Relaxed structures: Pd2Au7

In Pd2Au7, a fraction x of the Pd atoms was replaced by Cu. Every composition used one cell of 9 atoms with 2 of these sites, and the atoms and the lattice relaxed.

Pd2Au7 (P-31m), relaxed in PBEsol (GPAW):
{"group": "P-31m", "cell": {"a": 4.98, "c": 6.98}, "sites": [["Au", "1a", 0, 0, 0], ["Au", "6k", 0, 0.3356, 0.3291], ["Pd", "2c", "1/3", "2/3", 0]]}

Pd2Au7 (P-31m), relaxed in rMS-RPBEl (VASP):
{"group": "P-31m", "cell": {"a": 4.972, "c": 6.961}, "sites": [["Au", "1a", 0, 0, 0], ["Au", "6k", 0, 0.3352, 0.3296], ["Pd", "2c", "1/3", "2/3", 0]]}

CuPdAu7 (P312), relaxed in PBEsol (GPAW):
{"group": "P312", "cell": {"a": 4.965, "c": 6.926}, "sites": [["Au", "1a", 0, 0, 0], ["Au", "6l", 0.0026, 0.3385, 0.3264], ["Cu", "1c", "1/3", "2/3", 0], ["Pd", "1e", "2/3", "1/3", 0]]}

CuPdAu7 (P312), relaxed in rMS-RPBEl (VASP):
{"group": "P312", "cell": {"a": 4.954, "c": 6.912}, "sites": [["Au", "1a", 0, 0, 0], ["Au", "6l", 0.0028, 0.3384, 0.3266], ["Cu", "1c", "1/3", "2/3", 0], ["Pd", "1e", "2/3", "1/3", 0]]}

Cu2Au7 (P-31m), relaxed in PBEsol (GPAW):
{"group": "P-31m", "cell": {"a": 4.944, "c": 6.878}, "sites": [["Au", "1a", 0, 0, 0], ["Au", "6k", 0, 0.3398, 0.3222], ["Cu", "2c", "1/3", "2/3", 0]]}

Cu2Au7 (P-31m), relaxed in rMS-RPBEl (VASP):
{"group": "P-31m", "cell": {"a": 4.924, "c": 6.879}, "sites": [["Au", "1a", 0, 0, 0], ["Au", "6k", 0, 0.3397, 0.322], ["Cu", "2c", "1/3", "2/3", 0]]}
